Computed properties of MnAsTe3 (C2/m)

MnAsTe3 was derived from MnPTe3 (P-1; itself made from MnPS3 by substitution) by replacing P by As.

Method
We optimised the atoms and lattice with plane-wave rev-vdW-DF2 in VASP, keeping the symmetry. We then ran r2SCAN+rVV10 (VASP) on the result.

Computing times, on virtual CPUs of a shared server
Method | k-points | One run
rev-vdW-DF2 (VASP) | 5×5×5 | 3 min on 8 CPUs
r2SCAN+rVV10 (VASP) | 5×5×5 | 7.4 min on 6 CPUs
One run is the wall time to compute the 10-atom cell from scratch, at fixed geometry with those k-points, plus any analysis of its bands, orbitals and charges, which differs between methods.

The density of states is a broadened average over interpolated bands, and can be 20% or more from the value at the Fermi level itself. The formation energy's elemental references include antiferromagnetic fcc Mn. Bulk MnAsTe3 was computed with one antiparallel order, which can lower its symmetry. At its relaxed geometry under rev-vdW-DF2, the parallel order ends about 110 meV per magnetic atom higher, and no other order was tried.

Structure
The crystal is monoclinic (C2/m). Its primitive cell in extended XYZ format, in Å:
10
Lattice="7.1611 0.0194 -0.0979 3.5645 5.9955 -0.0359 2.2817 -0.0077 6.3274" pbc="T T T"
As 6.468 3.006 1.825
As 6.539 3.001 4.369
Mn 2.928 1.008 3.141
Mn 10.079 4.999 3.052
Te 3.586 2.999 1.539
Te 9.421 3.008 4.654
Te 7.93 0.648 1.54
Te 7.917 5.374 1.55
Te 5.09 0.633 4.644
Te 5.077 5.36 4.654

Properties
Method | Formation energy (eV/atom) | Volume per atom (Å³) | Density of states at E_F (states/eV per atom)
rev-vdW-DF2 | −0.030 | 27.26 | 0.55
r2SCAN+rVV10 | n/a | n/a | 0.31

It has no band gap in rev-vdW-DF2, and the states at the Fermi level are mainly Mn d and Te p.